FeGaPb (F-43m)

This crystal was derived from CoGaGe (F-43m) by replacing Co by Fe, then replacing Ge by Pb.

How was it computed?
Structure relaxed by r2SCAN in our DFT code. Relaxed separately: the hybrid HSE06 (our DFT code) and PBEsol (our DFT code).

Computing times, on virtual CPUs of a shared AMD EPYC server
Method | k-points | One run
r2SCAN (our DFT code) | 11×11×11 | 41 s on 1 CPU
r2SCAN (GPAW) | 11×11×11 | not given
PBEsol (our DFT code) | 11×11×11 | 29 s on 1 CPU
r2SCAN-L (VASP) | 11×11×11 | not given
rSCAN (GPAW) | 11×11×11 | not given
HSEsol (our DFT code) | 9×9×9 | 39 s on 6 CPUs
HSE06 (our DFT code) | 9×9×9 | 33 s on 8 CPUs
RPA@PBEsol (VASP) | n/a | not given
One run is the wall time to compute the 3-atom cell from scratch, at fixed geometry with those k-points, plus any analysis of its bands, orbitals and charges, which differs between methods. The RPA's time for a cell covers about twenty starts of its program, on the primitive cell and several k-meshes, which count as one run.

r2SCAN tends to overstate a metal's moments. HSE06 tends to make a metal's bands too wide and its moments too large, so a GGA is often nearer to measurement. Bulk FeGaPb was computed with parallel spins. At its relaxed geometry under PBEsol, the lower of two antiparallel starts ends about 50 meV per magnetic atom lower, so the moment, gap and stability given are not the ground state's. That test may not hold for r2SCAN, which finds much larger moments.

Where are the atoms?
The crystal is cubic (F-43m). Its primitive cell in JSON:
{"lattice_angstrom": [[0.0, 3.1317, 3.1317], [3.1317, 0.0, 3.1317], [3.1317, 3.1317, 0.0]], "species": ["Fe", "Ga", "Pb"], "fractional": [[0.0, 0.0, 0.0], [0.75, 0.75, 0.75], [0.25, 0.25, 0.25]]}

What does the calculation predict?
Property | r2SCAN | HSE06 | PBEsol
Formation energy (eV/atom) | 0.335 | 0.345 | 0.354
Spin moment per atom (μB) | 0.81 | 0.89 | 0.60
Volume per atom (Å³) | 20.48 | 21.01 | 19.05
Bulk modulus (GPa) | n/a | n/a | 72

It has no band gap in r2SCAN. It has none in HSEsol or HSE06 either.

What is known of its stability?
At 0 K, r2SCAN finds no imaginary vibration at the zone centre, though the hybrid HSEsol in our DFT code finds it unstable in this magnetic order. In r2SCAN it is unstable against its elements. The RPA's numerical error is about 5 meV per atom in a crystal with a clear gap and 15 in one without (40 in a magnetic metal), or at times three times that, so it doesn't resolve smaller differences. Its formation energies count from magnetic elements whose own energies can be 0.1 to 0.2 eV per atom off. In RPA@PBEsol (VASP), at the r2SCAN geometry and so with some strain energy, this crystal's formation energy from the elements is 0.301 eV/atom.